Relaxed structures: NdVO3

In NdVO3, every Nd atom was replaced by La or Ce. Each began in the structure of NdVO3, and the atoms and the lattice relaxed within its symmetry.

NdVO3 (Pm-3m), spin-polarized, unstable to distortion according to a learned potential, relaxed in TPSS (VASP) (doubtful):
{"group": "Pm-3m", "cell": {"a": 3.857}, "sites": [["Nd", "1a", 0, 0, 0], ["O", "3c", 0, 0.5, 0.5], ["V", "1b", 0.5, 0.5, 0.5]]}

LaVO3 (Pm-3m), spin-polarized, not the ground state, unstable to distortion according to a learned potential, relaxed in TPSS (VASP) (doubtful):
{"group": "Pm-3m", "cell": {"a": 3.906}, "sites": [["La", "1a", 0, 0, 0], ["O", "3c", 0, 0.5, 0.5], ["V", "1b", 0.5, 0.5, 0.5]]}

CeVO3 (Pm-3m), spin-polarized, unstable to distortion according to a learned potential, relaxed in PBEsol (VASP):
{"group": "Pm-3m", "cell": {"a": 3.811}, "sites": [["Ce", "1a", 0, 0, 0], ["O", "3c", 0, 0.5, 0.5], ["V", "1b", 0.5, 0.5, 0.5]]}

CeVO3 (Pm-3m), spin-polarized, unstable to distortion according to a learned potential, relaxed in TPSS (VASP) (doubtful):
{"group": "Pm-3m", "cell": {"a": 3.875}, "sites": [["Ce", "1a", 0, 0, 0], ["O", "3c", 0, 0.5, 0.5], ["V", "1b", 0.5, 0.5, 0.5]]}

LaVO3 (Pm-3m), held on the lattice of NdVO3, spin-polarized, relaxed in PBEsol (VASP):
{"group": "Pm-3m", "cell": {"a": 3.804}, "sites": [["La", "1a", 0, 0, 0], ["O", "3c", 0, 0.5, 0.5], ["V", "1b", 0.5, 0.5, 0.5]]}

LaVO3 (Pm-3m), held on the lattice of NdVO3, spin-polarized, relaxed in TPSS (VASP) (doubtful):
{"group": "Pm-3m", "cell": {"a": 3.856}, "sites": [["La", "1a", 0, 0, 0], ["O", "3c", 0, 0.5, 0.5], ["V", "1b", 0.5, 0.5, 0.5]]}
